Relaxed structures: RuSn2

In RuSn2, one Ru atom in 8 was replaced by Pd, Cd or Os. All runs used one cell of 24 atoms, in which the atoms and the lattice relaxed.

RuSn2 (I4/mcm), relaxed in AM05 (VASP):
{"group": "I4/mcm", "cell": {"a": 6.34, "c": 5.698}, "sites": [["Ru", "4a", 0, 0, 0.25], ["Sn", "8h", 0.1634, 0.3366, 0]]}

Pd substituting for Ru in RuSn2 (I4/mcm), 1 in 8, relaxed in r2SCAN (our DFT code):
{"group": "I422", "cell": {"a": 9.065, "c": 11.51}, "sites": [["Pd", "2a", 0, 0, 0], ["Ru", "2b", 0, 0, 0.5], ["Ru", "4c", 0, 0.5, 0], ["Ru", "4d", 0, 0.5, 0.25], ["Ru", "4e", 0, 0, 0.2473], ["Sn", "16k", 0.0867, 0.2548, 0.8716], ["Sn", "16k", 0.0881, 0.2499, 0.3758]]}

Pd substituting for Ru in RuSn2 (I4/mcm), 1 in 8, relaxed in PBEsol (our DFT code):
{"group": "I422", "cell": {"a": 9.028, "c": 11.394}, "sites": [["Pd", "2a", 0, 0, 0], ["Ru", "2b", 0, 0, 0.5], ["Ru", "4c", 0, 0.5, 0], ["Ru", "4d", 0, 0.5, 0.25], ["Ru", "4e", 0, 0, 0.2472], ["Sn", "16k", 0.0873, 0.2543, 0.8721], ["Sn", "16k", 0.0881, 0.2498, 0.3756]]}

Cd substituting for Ru in RuSn2 (I4/mcm), 1 in 8, relaxed in r2SCAN (our DFT code):
{"group": "I422", "cell": {"a": 9.175, "c": 11.491}, "sites": [["Cd", "2a", 0, 0, 0], ["Ru", "2b", 0, 0, 0.5], ["Ru", "4c", 0, 0.5, 0], ["Ru", "4d", 0, 0.5, 0.25], ["Ru", "4e", 0, 0, 0.2365], ["Sn", "16k", 0.0884, 0.2479, 0.3754], ["Sn", "16k", 0.0904, 0.2644, 0.8666]]}

Cd substituting for Ru in RuSn2 (I4/mcm), 1 in 8, relaxed in PBEsol (our DFT code):
{"group": "I422", "cell": {"a": 9.13, "c": 11.376}, "sites": [["Cd", "2a", 0, 0, 0], ["Ru", "2b", 0, 0, 0.5], ["Ru", "4c", 0, 0.5, 0], ["Ru", "4d", 0, 0.5, 0.25], ["Ru", "4e", 0, 0, 0.2375], ["Sn", "16k", 0.0883, 0.248, 0.375], ["Sn", "16k", 0.0908, 0.2634, 0.8676]]}

Os substituting for Ru in RuSn2 (I4/mcm), 1 in 8, relaxed in r2SCAN (our DFT code):
{"group": "I422", "cell": {"a": 9.028, "c": 11.542}, "sites": [["Os", "2a", 0, 0, 0], ["Ru", "2b", 0, 0, 0.5], ["Ru", "4c", 0, 0.5, 0], ["Ru", "4d", 0, 0.5, 0.25], ["Ru", "4e", 0, 0, 0.2487], ["Sn", "16k", 0.0862, 0.2496, 0.3746], ["Sn", "16k", 0.0876, 0.251, 0.8755]]}

Os substituting for Ru in RuSn2 (I4/mcm), 1 in 8, relaxed in PBEsol (our DFT code):
{"group": "I422", "cell": {"a": 8.998, "c": 11.419}, "sites": [["Os", "2a", 0, 0, 0], ["Ru", "2b", 0, 0, 0.5], ["Ru", "4c", 0, 0.5, 0], ["Ru", "4d", 0, 0.5, 0.25], ["Ru", "4e", 0, 0, 0.2484], ["Sn", "16k", 0.0868, 0.2495, 0.3747], ["Sn", "16k", 0.0881, 0.2512, 0.8754]]}

Os substituting for Ru in RuSn2 (I4/mcm), 1 in 8, relaxed in AM05 (VASP):
{"group": "I422", "cell": {"a": 8.976, "c": 11.388}, "sites": [["Os", "2a", 0, 0, 0], ["Ru", "2b", 0, 0, 0.5], ["Ru", "4c", 0, 0.5, 0], ["Ru", "4d", 0, 0.5, 0.25], ["Ru", "4e", 0, 0, 0.2485], ["Sn", "16k", 0.0865, 0.2495, 0.3747], ["Sn", "16k", 0.0878, 0.2512, 0.8753]]}
